Relaxed structures: MoPO5

One point defect at a time was put into MoPO5: Mo vacancy; P-on-Mo antisite. The perfect cell has 28 atoms. Its lattice was held, and the atoms relaxed.

A neutral Mo vacancy in MoPO5 (P4/n), 28-atom cell, spin-polarized, relaxed in PBEsol (VASP):
{"group": "I4", "cell": {"a": 8.797, "c": 8.383}, "sites": [["Mo", "2a", 0, 0, 0.3704], ["Mo", "4b", 0, 0.5, 0.1443], ["O", "2a", 0, 0, 0.1697], ["O", "2a", 0, 0, 0.6367], ["O", "4b", 0, 0.5, 0.3468], ["O", "8c", 0.1226, 0.1745, 0.4082], ["O", "8c", 0.128, 0.6721, 0.1059], ["O", "8c", 0.129, 0.1819, 0.8826], ["O", "8c", 0.1302, 0.6702, 0.6076], ["P", "8c", 0.2413, 0.2438, 0.9938]]}

A neutral P-on-Mo antisite in MoPO5 (P4/n), 28-atom cell, spin-polarized, relaxed in PBEsol (VASP):
{"group": "I4", "cell": {"a": 8.797, "c": 8.383}, "sites": [["Mo", "2a", 0, 0, 0.3808], ["Mo", "4b", 0, 0.5, 0.1479], ["O", "2a", 0, 0, 0.1826], ["O", "2a", 0, 0, 0.6651], ["O", "4b", 0, 0.5, 0.35], ["O", "8c", 0.1121, 0.1563, 0.8937], ["O", "8c", 0.1213, 0.6836, 0.1039], ["O", "8c", 0.1362, 0.6688, 0.5989], ["O", "8c", 0.1406, 0.1844, 0.3904], ["P", "2a", 0, 0, 0.8452], ["P", "8c", 0.2384, 0.7601, 0.9956]]}
